Relaxed structures: Mg2Pd2In3

Films of Mg2Pd2In3 were cut with (100) or (110) faces. Each has the bulk's composition, and bare surfaces. Indices refer to the conventional cell of the ordered crystal (C2/m). The in-plane lattice was held at the bulk's, and all atoms relaxed.

The (110) surface of Mg2Pd2In3 (C2/m), 7.8 Å film, relaxed in r2SCAN:
14
Lattice="7.1127 0.009 0 -1.6121 5.0768 0 0 0 19.764" pbc="T T F"
Mg 3.395 4.109 6.75
In 5.871 2.203 7.162
In 2.277 1.441 7.379
Pd -1.505 4.873 7.863
In 0.922 3.808 8.682
Pd 4.559 0.585 8.91
Mg 4.104 3.301 9.654
Mg -0.222 1.278 10.11
Pd -0.678 3.994 10.855
In 2.959 0.771 11.082
Pd 3.774 4.782 11.901
In 1.604 3.138 12.385
In 5.123 2.384 12.602
Mg 0.487 0.469 13.014

The (110) surface of Mg2Pd2In3 (C2/m), 7.8 Å film, relaxed in PBEsol:
14
Lattice="7.0785 0 0 -1.6108 5.0523 0 0 0 19.764" pbc="T T F"
Mg 3.388 4.09 6.744
In 5.89 2.188 7.191
In 2.284 1.412 7.408
Pd -1.484 4.837 7.903
In 0.948 3.77 8.722
Pd 4.567 0.571 8.915
Mg 4.067 3.255 9.635
Mg -0.21 1.295 10.129
Pd -0.71 3.979 10.849
In 2.909 0.78 11.042
Pd 3.73 4.765 11.861
In 1.573 3.138 12.356
In 5.046 2.362 12.573
Mg 0.469 0.46 13.02
